Relaxed structures: FeCo4Pd

In FeCo4Pd, every Fe atom was replaced by Mn, Ni or Pt. Each began in the structure of FeCo4Pd, and the atoms and the lattice relaxed within its symmetry.

FeCo4Pd (P3m1), spin-polarized, relaxed in r2SCAN (VASP):
{"group": "P3m1", "cell": {"a": 2.561, "c": 12.454}, "sites": [["Co", "1a", 0, 0, 0.0833], ["Co", "1a", 0, 0, 0.4009], ["Co", "1b", "1/3", "2/3", 0.2481], ["Co", "1b", "1/3", "2/3", 0.929], ["Fe", "1a", 0, 0, 0.7592], ["Pd", "1b", "1/3", "2/3", 0.5795]]}

MnCo4Pd (P3m1), spin-polarized, relaxed in r2SCAN (VASP) (doubtful):
{"group": "P3m1", "cell": {"a": 2.616, "c": 12.313}, "sites": [["Co", "1a", 0, 0, 0.0832], ["Co", "1a", 0, 0, 0.3997], ["Co", "1b", "1/3", "2/3", 0.2478], ["Co", "1b", "1/3", "2/3", 0.9298], ["Mn", "1a", 0, 0, 0.7613], ["Pd", "1b", "1/3", "2/3", 0.5781]]}

NiCo4Pd (P3m1), spin-polarized, relaxed in r2SCAN (VASP):
{"group": "P3m1", "cell": {"a": 2.552, "c": 12.281}, "sites": [["Co", "1a", 0, 0, 0.0805], ["Co", "1a", 0, 0, 0.4033], ["Co", "1b", "1/3", "2/3", 0.2468], ["Co", "1b", "1/3", "2/3", 0.9237], ["Ni", "1a", 0, 0, 0.7636], ["Pd", "1b", "1/3", "2/3", 0.5821]]}

PtCo4Pd (P3m1), held on the lattice of FeCo4Pd, spin-polarized, relaxed in PBEsol (VASP):
{"group": "P3m1", "cell": {"a": 2.536, "c": 12.23}, "sites": [["Co", "1a", 0, 0, 0.0889], ["Co", "1a", 0, 0, 0.3967], ["Co", "1b", "1/3", "2/3", 0.2455], ["Co", "1b", "1/3", "2/3", 0.9375], ["Pd", "1b", "1/3", "2/3", 0.5675], ["Pt", "1a", 0, 0, 0.7639]]}
